Computed properties of LaIr2Al2 (I4/mmm)

This crystal was modelled from LaIr2Ga2 (I4/mmm) by replacing Ga by Al.

Method
We optimised the atoms and lattice with plane-wave r2SCAN, keeping the symmetry. For comparison we relaxed it with PBEsol.

Computing times, on virtual CPUs of a shared AMD EPYC server
Method | k-points | One run
r2SCAN | 9×9×9 | 30 s on 1 CPU
PBEsol | 9×9×9 | 25 s on 1 CPU
r2SCAN+SOC | 9×9×9 | 67 s on 1 CPU
HSE06 | 7×7×7 | 37 s on 4 CPUs
HISS+SOC | 7×7×7 | 2.4 min on 12 CPUs
One run is the wall time to compute the 5-atom cell from scratch, at fixed geometry with those k-points, plus any analysis of its bands, orbitals and charges, which differs between methods.

The plasma energy is the unscreened one, from the bands' slopes on the Fermi surface, which was sampled on a fine grid of its own, and not on the k-mesh. It is not the plasmon's energy, which is shifted by transitions between bands. Among metals that have been measured, Drude fits to optical data mostly come within 10% of such values for simple and noble metals. They are up to about 40% lower for transition metals and their compounds, and lower still for strongly correlated ones. The mean over directions is a root mean square, and can be far from the value in any one direction: here the values in the basal plane and along c differ by a factor of up to 1.6. Spin-orbit coupling can matter with Ir: in tests on metals with 5d elements, it lowered the plasma energy by 5% typically and 17% at most. The resistivity is only the part that phonons cause in a perfect, ordered crystal, by the Boltzmann equation with harmonic phonons and no thermal expansion. In tests, half of 74 compounds measured 1.1 to 2 times r2SCAN's value, or 1.2 to 2.1 times PBEsol's, in part from their defects. A quarter measured more, carbides often several times as much, and a few about a third less than was computed. Spin-orbit coupling is left out, and can matter with Ir: in tests with Ta, W, Re, Ir and Pt, leaving it out put the resistivity 4 to 36% low. The mean over directions is the inverse of the mean conductivity, and is near a polycrystal's value.

Properties
Property | r2SCAN | PBEsol
Formation energy (eV/atom) | −0.907 | −0.765
Volume per atom (Å³) | 19.09 | 18.62
Resistivity from phonons at 300 K (mean over directions), in μΩ cm | 20.8 | 19.4
Drude plasma energy (mean over directions), in eV | 4.47 | 4.49

It has no band gap in r2SCAN. It has none in HSE06 or HISS+SOC either.

Stability
At 0 K, r2SCAN finds no imaginary vibration in a supercell of 135 atoms.

Structure
data_LaIr2Al2
_symmetry_space_group_name_H-M 'I4/mmm'
_symmetry_Int_Tables_number 139
_cell_length_a 4.332
_cell_length_b 4.332
_cell_length_c 10.17
_cell_angle_alpha 90
_cell_angle_beta 90
_cell_angle_gamma 90
loop_
_atom_site_label
_atom_site_fract_x
_atom_site_fract_y
_atom_site_fract_z
Al1 0 0 0.3632
La1 0 0 0
Ir1 0 0.5 0.25